Relaxed structures: Al3GaP4

Films of Al3GaP4 with (010) faces were cut to different thicknesses. Each has the bulk's composition, and bare surfaces. Indices refer to the conventional cell of the ordered crystal (Cm). On the hexagonal axes of the simpler crystal in which Al and Ga aren't told apart, (010) is of the type {11-20}. The in-plane lattice was held at the bulk's, and all atoms relaxed.

The (010) surface of Al3GaP4 (Cm), 3.9 Å film, relaxed in PBEsol (VASP):
16
Lattice="12.6724 -0.0001 0 -0.0023 6.6723 0 0 0 14.9284" pbc="T T F"
P 4.085 1.065 6.286
P 10.417 1.071 6.336
P 0.894 5.603 6.324
P 7.263 5.59 6.339
Al 6.216 0.809 7.149
Ga 12.557 0.824 7.148
Al 3.043 5.868 7.146
Al 9.397 5.86 7.192
Al 3.062 2.523 7.736
Al 9.381 2.531 7.782
Al 12.551 4.145 7.78
Ga 6.22 4.16 7.78
P 0.928 2.254 8.59
P 7.232 2.267 8.605
P 4.079 4.407 8.592
P 10.42 4.401 8.642

The (010) surface of Al3GaP4 (Cm), 5.8 Å film, relaxed in PBEsol (VASP):
24
Lattice="12.6724 -0.0001 0 -0.0023 6.6723 0 0 0 16.8569" pbc="T T F"
P 3.997 1.247 6.317
P 10.338 1.246 6.323
P 0.822 5.439 6.321
P 7.163 5.416 6.319
Al 6.185 0.761 6.867
Ga 12.52 0.774 6.867
Al 3.021 5.906 6.87
Al 9.355 5.902 6.868
Al 3.32 2.138 8.428
Al 9.649 2.149 8.428
P 0.891 2.23 8.428
P 7.22 2.224 8.428
P 4.053 4.442 8.428
P 10.392 4.446 8.428
Al 0.15 4.53 8.428
Ga 6.473 4.526 8.428
Al 6.185 0.761 9.99
Ga 12.52 0.774 9.99
Al 3.021 5.906 9.987
Al 9.355 5.902 9.989
P 3.997 1.247 10.54
P 10.338 1.246 10.534
P 0.822 5.439 10.536
P 7.163 5.416 10.538

The (010) surface of Al3GaP4 (Cm), 7.7 Å film, relaxed in PBEsol (VASP):
32
Lattice="12.6724 -0.0001 0 -0.0023 6.6723 0 0 0 18.7853" pbc="T T F"
P 3.988 1.212 6.301
P 10.328 1.205 6.316
P 7.15 5.449 6.337
P 0.814 5.473 6.311
Al 6.137 0.742 6.99
Ga 12.487 0.761 6.959
Al 2.979 5.93 6.981
Al 9.311 5.923 6.995
Al 3.271 2.186 8.317
Al 9.604 2.193 8.326
Al 0.103 4.486 8.326
P 0.87 2.227 8.437
Ga 6.422 4.477 8.351
P 7.205 2.228 8.452
P 4.031 4.443 8.454
P 10.377 4.444 8.462
P 4.042 1.108 10.324
P 10.368 1.107 10.331
P 0.868 5.565 10.333
P 7.205 5.564 10.348
Ga 0.087 1.141 10.434
Al 6.44 1.15 10.46
Al 3.267 5.529 10.459
Al 9.606 5.522 10.468
Al 2.976 2.587 11.79
Al 9.316 2.594 11.804
Ga 6.149 4.097 11.826
Al 12.473 4.078 11.796
P 0.815 2.113 12.448
P 7.151 2.137 12.475
P 3.99 4.541 12.469
P 10.323 4.548 12.485

The (010) surface of Al3GaP4 (Cm), 9.6 Å film, relaxed in PBEsol (VASP):
40
Lattice="12.6724 -0.0001 0 -0.0023 6.6723 0 0 0 20.7138" pbc="T T F"
P 3.963 1.224 6.322
P 10.313 1.219 6.333
P 7.129 5.443 6.339
P 0.793 5.461 6.331
Al 6.119 0.74 6.965
Ga 12.469 0.754 6.957
Al 2.961 5.931 6.964
Al 9.292 5.928 6.965
P 0.859 2.236 8.42
Al 3.255 2.18 8.357
P 7.194 2.24 8.41
Al 9.591 2.188 8.359
P 4.026 4.43 8.413
P 10.366 4.435 8.412
Al 0.087 4.489 8.36
Ga 6.413 4.485 8.372
Ga 0.06 1.118 10.357
P 4.02 1.125 10.357
Al 6.411 1.124 10.357
P 10.349 1.126 10.357
P 0.849 5.549 10.357
Al 3.24 5.548 10.357
P 7.187 5.545 10.357
Al 9.579 5.544 10.357
P 0.859 2.236 12.293
P 7.194 2.24 12.304
P 4.026 4.43 12.301
P 10.366 4.435 12.302
Ga 6.413 4.485 12.342
Al 3.255 2.18 12.357
Al 9.591 2.188 12.355
Al 0.087 4.489 12.354
Al 6.119 0.74 13.748
Al 2.961 5.931 13.75
Al 9.292 5.928 13.749
Ga 12.469 0.754 13.757
P 3.963 1.224 14.392
P 10.313 1.219 14.38
P 7.129 5.443 14.375
P 0.793 5.461 14.383
